BiCrMoO6 (P42nm)

The starting structure is that of SbCrVO6 (P42nm), with V replaced by Mo, and Sb replaced by Bi.

VASP relaxed the atoms and the lattice in PBE+U, with PBE PAW potentials (O, Cr_pv, Mo_pv, Bi), a 520 eV cutoff, Gaussian smearing of 0.05 eV, U = 3.7 eV on Cr d, U = 4.38 eV on Mo d and 5×5×3 k-points along the computed cell's own vectors. r2SCAN was run once at that geometry, with no U, from the same starting spins. Its potential for Cr has the 3p shell in the core. The spins are collinear and spin–orbit coupling is left out, so no moment has an orbital part. An atom's moment is the part within a sphere round it, so the atoms' moments needn't add up to the cell's. In a test, such moments on V to Ni lay typically 0.2 to 0.4 μB from measured ordered moments. In a test, a search of spin orders like the one below ended with antiparallel spins for three in four known antiferromagnets, and with parallel ones for seven in eight ferromagnets.

Computing times, on virtual CPUs of a shared server
Method | k-points | Work | Runs | Total CPU time
PBE+U (VASP) | 5×5×3 | 1 cell of 18 atoms, relaxed | 3 | 23 min
r2SCAN (VASP) | 5×5×3 | 1 cell of 18 atoms, fixed geometry | 1 | 20 min
A total includes any relaxation, mostly from another method's geometry, and further runs for band edges, spin states, other properties or references, whose cells and meshes can differ.

The PBE+U formation energy is against the pure elements, each relaxed by the same method but with no U on Cr or Mo. It includes the fitted corrections of Wang et al. (2021) that the Materials Project uses: −0.687 eV for each O, −1.999 eV for each Cr and −3.202 eV for each Mo. In a test on known compounds, such values lay typically 0.05 eV per atom from measured enthalpies, and over 0.18 in one case of ten. It doesn't show whether the crystal is stable against other compounds.

The crystal is tetragonal (P42nm). Its 18-atom cell in extended XYZ format, in Å:
18
Lattice="4.878 0 0 0 4.878 0 0 0 9.6401" pbc="T T T"
O 1.443 3.435 8.331
O 3.435 1.443 8.331
O 3.882 3.882 3.511
O 0.996 0.996 3.511
O 1.393 3.485 4.644
O 3.485 1.393 4.644
O 3.832 3.832 9.464
O 1.046 1.046 9.464
O 1.613 3.265 1.552
O 3.265 1.613 1.552
O 4.052 4.052 6.372
O 0.826 0.826 6.372
Cr 2.439 2.439 3.196
Cr 0 0 8.016
Mo 0 0 4.777
Mo 2.439 2.439 9.597
Bi 0 0 1.532
Bi 2.439 2.439 6.352

Spin moments in μB, in the same order of atoms:
PBE+U: −0.03 −0.03 −0.03 −0.03 −0.01 −0.01 −0.01 −0.01 −0.04 −0.04 −0.04 −0.04 2.93 2.93 0.13 0.13 0.00 0.00
r2SCAN: −0.01 −0.01 −0.01 −0.01 0.00 0.00 0.00 0.00 −0.02 −0.02 −0.02 −0.02 2.84 2.84 0.13 0.13 0.00 0.00

Property | Method and value
Net spin moment of the 18-atom cell | PBE+U gives 6.00 μB, r2SCAN gives 6.00 μB
Formation energy | PBE+U gives −1.966 eV/atom
Volume | PBE+U gives 12.74 Å³ per atom

In PBE+U the state given has parallel spins, and a gap at the computed k-points. Its spins started with sizes of 4 μB on Cr and 1 μB on Mo. The crystal was first relaxed from a start with parallel spins, and one other pattern of signs was then tried at that geometry. The first state is the one given. The other had antiparallel spins that cancel, and lay 4 meV per atom of Cr above it. So small a difference leaves the true order open. The relaxation kept the symmetry of the atoms and their starting spins. Any distortions of under 0.02 Å were then averaged out.